Cubic PtMg3 from first principles

PtMg3 was derived from PtZn3 (I4/mmm) by replacing Zn by Ag, then relaxing it anew from a structure of space group Pm-3m, then replacing Ag by Mg.

Structure relaxed by r2SCAN in the program VASP. Also run on that structure: RPA@r2SCAN (VASP). Relaxed separately: PBEsol (VASP) and the machine-learned potential PET-OMat-S.

Computing times, on virtual CPUs of a shared AMD EPYC server
Method | k-points | One run
r2SCAN (VASP) | 9×9×9 | not given
PBEsol (VASP) | 9×9×9 | not given
TM (VASP) | 9×9×9 | not given
HSE06 (our DFT code) | 9×9×9 | 33 s on 4 CPUs
RPA@r2SCAN (VASP) | n/a | not given
PET-OMat-S | n/a | under 1 s on 1 CPU
One run is the wall time to compute the 4-atom cell from scratch, at fixed geometry with those k-points, plus any analysis of its bands, orbitals and charges, which differs between methods. The RPA's time for a cell covers about twenty starts of its program, on the primitive cell and several k-meshes, which count as one run.

A machine-learned potential finds that this structure, once disturbed, distorts and gains at least 8 meV per atom. The RPA's numerical error is about 5 meV per atom in a crystal with a clear gap and 15 in one without, or at times three times that, so it doesn't resolve smaller differences. Optical values are for the mean permittivity over polarisations, from direct transitions, broadened by 0.1 eV or more, and lack excitons, local fields and phonons. They have a k-mesh of their own (18×18×18), which can leave them a few per cent off. Free electrons have Gaussian fillings of 0.2 eV here, and an assumed damping of 0.1 eV. In tests on known metals, the reflectance of orange or red light was typically 5 points off, but up to 30 in coloured ones such as copper and gold. A good reflector's index mostly follows from the damping, and can be several times off. In tests on known crystals, the index and extinction at 193 nm were typically 0.1 off, and at times 0.6.

The crystal is cubic (Pm-3m). Its primitive cell in fractional coordinates:
a, b, c = 4.126, 4.126, 4.126 Å; α, β, γ = 90°, 90°, 90°
Mg 0 0.5 0.5
Mg 0.5 0 0.5
Mg 0.5 0.5 0
Pt 0 0 0

Property | r2SCAN | PBEsol | RPA@r2SCAN | PET-OMat-S
Formation energy (eV/atom) | −0.510 | −0.451 | −0.468 | −0.475
Volume per atom (Å³) | 17.56 | 17.50 | n/a | 17.98
Reflectance at 589 nm (%) | 84.8 | 83.1 | n/a | n/a
Refractive index at 589 nm | 0.82 | 0.81 | n/a | n/a
Extinction coefficient at 193 nm | 1.54 | 1.47 | n/a | n/a
Bulk modulus (GPa) | n/a | 80 | n/a | 68

It has no band gap in r2SCAN. It has none in HSE06 either. The force field EAM disagrees on the volume per atom, giving 19.92 Å³.

At 0 K, PBEsol finds no imaginary vibration at the zone centre, though PET-OMat-S finds it unstable, with imaginary vibration in a supercell of 32 atoms (down to 70i cm⁻¹).